Relaxed structures: LaZn2GeC

In LaZn2GeC, every C atom was replaced by O or P. Each began in the structure of LaZn2GeC, and the atoms and the lattice relaxed within its symmetry.

LaZn2GeO (Cmcm), unstable to distortion according to a learned potential, relaxed in PBEsol (VASP) (doubtful: it relaxed to a cell whose proportions differ from the given one's by over 8%):
{"group": "Cmcm", "cell": {"a": 3.849, "b": 11.66, "c": 7.456}, "sites": [["Ge", "4c", 0, 0.2651, 0.25], ["La", "4c", 0, 0.462, 0.75], ["O", "4a", 0, 0, 0], ["Zn", "8f", 0, 0.1742, 0.5558]]}

LaZn2GeP (Cmcm), relaxed in PBEsol (VASP):
{"group": "Cmcm", "cell": {"a": 4.084, "b": 12.376, "c": 7.864}, "sites": [["Ge", "4c", 0, 0.2678, 0.25], ["La", "4c", 0, 0.4408, 0.75], ["P", "4a", 0, 0, 0], ["Zn", "8f", 0, 0.1848, 0.5614]]}

LaZn2GeO (Cmcm), held on the lattice of LaZn2GeC, relaxed in r2SCAN (VASP):
{"group": "Cmcm", "cell": {"a": 3.95, "b": 12.163, "c": 7.299}, "sites": [["Ge", "4c", 0, 0.269, 0.25], ["La", "4c", 0, 0.4646, 0.75], ["O", "4a", 0, 0, 0], ["Zn", "8f", 0, 0.1712, 0.5546]]}

LaZn2GeO (Cmcm), held on the lattice of LaZn2GeC, relaxed in PBEsol (VASP):
{"group": "Cmcm", "cell": {"a": 3.917, "b": 12.016, "c": 7.241}, "sites": [["Ge", "4c", 0, 0.2672, 0.75], ["La", "4c", 0, 0.4642, 0.25], ["O", "4a", 0, 0, 0], ["Zn", "8f", 0, 0.1704, 0.0561]]}
